Magnetic moments of Cu3Fe2CoO6 (C2/m)

The starting structure is that of Li3Fe2NiO6 (C2/m), with Ni replaced by Co, and Li replaced by Cu.

VASP relaxed the atoms and the lattice in PBE+U, with PBE PAW potentials (O, Fe_pv, Co, Cu), a 520 eV cutoff, Gaussian smearing of 0.05 eV, U = 5.3 eV on Fe d, U = 3.32 eV on Co d and 8×4×8 k-points along the computed cell's own vectors. r2SCAN was run once at that geometry, with no U, from the same starting spins. The spins are collinear and spin–orbit coupling is left out, so no moment has an orbital part. An atom's moment is the part within a sphere round it, so the atoms' moments needn't add up to the cell's. In a test, such moments on V to Ni lay typically 0.2 to 0.4 μB from measured ordered moments. In a test, a search of spin orders like the one below ended with antiparallel spins for three in four known antiferromagnets, and with parallel ones for seven in eight ferromagnets.

Computing times, on virtual CPUs of a shared Intel Xeon server
Method | k-points | Work | Runs | Total CPU time
PBE+U (VASP) | 8×4×8 | 1 cell of 12 atoms, relaxed | 23 | 49 h
r2SCAN (VASP) | 8×4×8 | 1 cell of 12 atoms, fixed geometry | 1 | 1.8 h
A total includes any relaxation, mostly from another method's geometry, and further runs for band edges, spin states, other properties or references, whose cells and meshes can differ.

A machine-learned potential finds that the relaxed structure, once disturbed, distorts and gains about 153 meV per atom or more. The atoms moved far, or the cell changed much in shape, as it relaxed. So its bonds may not be those of the starting structure. In a metal, r2SCAN tends to overstate moments. The PBE+U formation energy is against the pure elements, each relaxed by the same method but with no U on Fe or Co. It includes the fitted corrections of Wang et al. (2021) that the Materials Project uses: −0.687 eV for each O, −2.256 eV for each Fe and −1.638 eV for each Co. In a test on known compounds, such values lay typically 0.05 eV per atom from measured enthalpies, and over 0.18 in one case of ten. It doesn't show whether the crystal is stable against other compounds.

The crystal is monoclinic, C2/m (No. 12), with a = 15.947 Å, b = 2.935 Å, c = 5.676 Å, β = 108.6°. These and the sites are of the conventional cell, and the computed one has 12 atoms.

Element | Site | Position | Spin moment in PBE+U (μB) | Spin moment in r2SCAN (μB)
O | 4i | 0.6395, 0, 0.0694 | 0.18 | 0.27
O | 4i | 0.3020, 0, 0.3936 | 0.20 | 0.28
O | 4i | 0.0331, 0, 0.2892 | 0.09 | 0.23
Fe | 4i | 0.1643, 0, 0.3342 | 4.22 | 4.01
Co | 2b | 0, 1/2, 0 | 2.67 | 2.67
Cu | 2d | 0, 1/2, 1/2 | −0.25 | 0.20
Cu | 4i | 0.8297, 0, 0.1574 | −0.04 | 0.21

Property | Method and value
Net spin moment of the 12-atom cell | PBE+U gives 12.00 μB, r2SCAN gives 13.16 μB
Formation energy | PBE+U gives −1.105 eV/atom
Volume | PBE+U gives 10.49 Å³ per atom

In PBE+U the state given has parallel spins, and no gap or one of under 0.1 eV. Its spins started with sizes of 5 μB on Fe, 4 μB on Co and 1 μB on Cu. The crystal was first relaxed from a start with parallel spins, and two other patterns of signs were then tried at that geometry. The first state is the one given. The nearest other had antiparallel spins that cancel, and lay 27 meV per atom of Co or Fe above it. An order that wasn't tried may lie lower. The same was done from low starting moments on Co, which ended 61 meV per atom higher, with up to 1.0 μB on Co. The relaxation kept the symmetry of the atoms and their starting spins. Any distortions of under 0.02 Å were then averaged out. r2SCAN reached another spin state than PBE+U did.